Relaxed structures: Bi3SbTe6

One point defect at a time was put into Bi3SbTe6: Te vacancy (site 2 of 6); Sb-on-Bi antisite (site 3 of 3). The perfect cell has 30 atoms. Its lattice was held, and the atoms relaxed.

A neutral Te vacancy (site 2 of 6) in Bi3SbTe6 (Cm), 30-atom cell, relaxed in PBE+D3(BJ) (VASP):
29
Lattice="6.5376 -3.7745 0 -6.5376 -3.7745 0 2.1792 -1.2582 -20.1041" pbc="T T T"
Te -0.002 -5.036 -19.988
Te 4.36 -5.029 -19.988
Sb -2.492 -3.949 -18.163
Sb 2.174 -3.417 -18.163
Sb 6.828 -3.942 -18.146
Te 2.183 -6.225 -16.493
Te -0.056 -2.552 -16.493
Te 4.412 -2.547 -16.503
Te -0.003 -5.032 -13.872
Te 4.357 -5.03 -13.872
Te 2.179 -1.258 -13.942
Bi -2.202 -3.788 -12.143
Bi 6.558 -3.786 -12.127
Bi 2.179 -3.748 -12.143
Te 2.179 -6.283 -10.087
Te -0.007 -2.52 -10.087
Te 4.369 -2.523 -10.085
Bi 2.187 -1.263 -8.067
Bi 0 -5.025 -8.033
Bi 4.352 -5.037 -8.033
Te -2.184 -3.782 -6.298
Te 2.183 -3.767 -6.298
Te 6.546 -3.779 -6.268
Te 2.21 -6.27 -3.618
Te -0.002 -2.554 -3.618
Te 4.34 -2.506 -3.62
Bi 2.257 -1.303 -1.863
Bi 4.288 -5.075 -1.848
Bi 0.002 -4.951 -1.848

A neutral Sb-on-Bi antisite (site 3 of 3) in Bi3SbTe6 (Cm), 30-atom cell, relaxed in PBE+D3(BJ) (VASP):
30
Lattice="6.5376 -3.7745 0 -6.5376 -3.7745 0 2.1792 -1.2582 -20.1041" pbc="T T T"
Te 2.179 -8.786 -20.042
Te 0.017 -5.043 -20.041
Te 4.34 -5.043 -20.042
Sb -2.169 -3.781 -18.121
Sb 2.178 -3.761 -18.122
Sb 6.525 -3.781 -18.122
Te 2.18 -6.291 -16.464
Te 0.002 -2.518 -16.447
Te 4.361 -2.517 -16.447
Te -4.36 -5.03 -13.861
Te -0.001 -5.032 -13.858
Te 4.356 -5.032 -13.861
Bi -2.179 -3.774 -12.109
Bi 2.181 -3.773 -12.109
Bi 6.538 -3.777 -12.109
Te -2.172 -6.288 -10.071
Te 2.173 -6.287 -10.071
Te 0.001 -2.524 -10.071
Bi 0.001 -5.033 -8.014
Bi 4.359 -5.033 -8.039
Bi 2.18 -1.258 -8.039
Te -2.191 -3.768 -6.282
Te 2.197 -3.767 -6.282
Te 6.54 -3.793 -6.282
Te -2.122 -6.255 -3.666
Te 2.116 -6.254 -3.665
Te -0.002 -2.584 -3.666
Sb -0.001 -5.032 -1.947
Bi 4.357 -5.032 -1.934
Bi 2.178 -1.258 -1.934
